Crystal record: Ru4PtNi (Cmmm)

This crystal was derived from Fe4PtNi (P2/m; itself made from Fe2Ni by substitution) by replacing Fe by Ru.

The geometry is from PBEsol (our DFT code, 420 eV cutoff) under symmetry constraints. Values from the hybrid HSE06 (our DFT code) follow a separate relaxation.

Computing times, on virtual CPUs of a shared AMD EPYC server
Method | k-points | One run
PBEsol (our DFT code) | 10×10×10 | 58 s on 1 CPU
MVS (VASP) | 10×10×10 | not given
r2SCAN (our DFT code) | 10×10×10 | 47 s on 1 CPU
HSE06 (our DFT code) | 8×8×8 | 56 s on 6 CPUs
One run is the wall time to compute the 6-atom cell from scratch, at fixed geometry with those k-points, plus any analysis of its bands, orbitals and charges, which differs between methods.

The properties listed below are for a state with no moment on Ni. HSE06 tends to make a metal's bands too wide and its moments too large, so a GGA is often nearer to measurement. The density of states is a broadened average over interpolated bands, and can be 20% or more from the value at the Fermi level itself.

The crystal is orthorhombic (Cmmm). Its primitive cell in fractional coordinates:
a, b, c = 3.743, 3.741, 5.971 Å; α, β, γ = 90°, 108.27°, 90°
Ru 0.3276 0 0.6553
Ru 0.1712 0.5 0.3423
Ru 0.8288 0.5 0.6577
Ru 0.6724 0 0.3447
Ni 0 0 0
Pt 0.5 0.5 0

Property | PBEsol | HSE06
Formation energy (eV/atom) | 0.045 | 0.103
Volume per atom (Å³) | 13.23 | 13.22
Bulk modulus (GPa) | 302 | n/a
Density of states at E_F (states/eV per atom) | 0.98 | 0.72
Shear modulus (GPa) | 170 | n/a
Debye temperature from elasticity (K) | 492 | n/a
Highest phonon at Γ (cm⁻¹) | 261 | 279

It has no band gap in PBEsol, and the states at the Fermi level are mainly Ru d. It has none in HSE06 either. The machine-learned potential SevenNet-l3i5 has no result, as it relaxes the parent to another structure.

At 0 K, PBEsol finds no imaginary vibration at the zone centre. In PBEsol it is unstable against its elements.